Crystal record: Ni3BGe (I4/mcm)

The starting structure is that of Mn3GeC (I4/mcm), with Mn replaced by Ni, and C replaced by B.

VASP relaxed the atoms and the lattice in PBE, with PBE PAW potentials (B, Ni_pv, Ge_d), a 520 eV cutoff, Gaussian smearing of 0.1 eV and 7×7×7 k-points along the computed cell's own vectors. The spins are collinear and spin–orbit coupling is left out, so no moment has an orbital part. An atom's moment is the part within a sphere round it, so the atoms' moments needn't add up to the cell's.

Computing times, on virtual CPUs of a shared Intel Xeon server
Method | k-points | Work | Runs | Total CPU time
PBE (VASP) | 7×7×7 | 1 cell of 10 atoms, relaxed | 6 | 7.5 h
A total includes any relaxation, mostly from another method's geometry, and further runs for band edges, spin states, other properties or references, whose cells and meshes can differ.

A machine-learned potential finds that the relaxed structure, once disturbed, distorts and gains about 39 meV per atom or more. The PBE formation energy is against the pure elements, each relaxed by the same method, and has no fitted corrections. In a test on known compounds, such values lay typically 0.05 eV per atom from measured enthalpies, and over 0.18 in one case of ten. It doesn't show whether the crystal is stable against other compounds.

The crystal is tetragonal, I4/mcm (No. 140), with a = 5.287 Å, c = 7.987 Å. These and the sites are of the conventional cell, and the computed one has 10 atoms.

Element | Site | Position | Spin moment in PBE (μB)
B | 4c | 0, 0, 0 | 0.00
Ni | 8h | 0.1766, 0.3234, 0 | 0.00
Ni | 4a | 0, 0, 1/4 | 0.00
Ge | 4b | 0, 1/2, 1/4 | 0.00

Net spin moment of the 10-atom cell: PBE gives 0.00 μB
Formation energy: PBE gives −0.132 eV/atom
Volume: PBE gives 11.16 Å³ per atom

In PBE the state given has no atom with a moment of 0.1 μB or more, and no gap or one of under 0.1 eV. Its spins started with sizes of 1.5 μB on Ni. The crystal was first relaxed from a start with parallel spins, and two other patterns of signs were then tried at that geometry. Both ended with much the same moments as the first. An order that wasn't tried may lie lower. The relaxation kept the symmetry of the atoms and their starting spins. Any distortions of under 0.02 Å were then averaged out.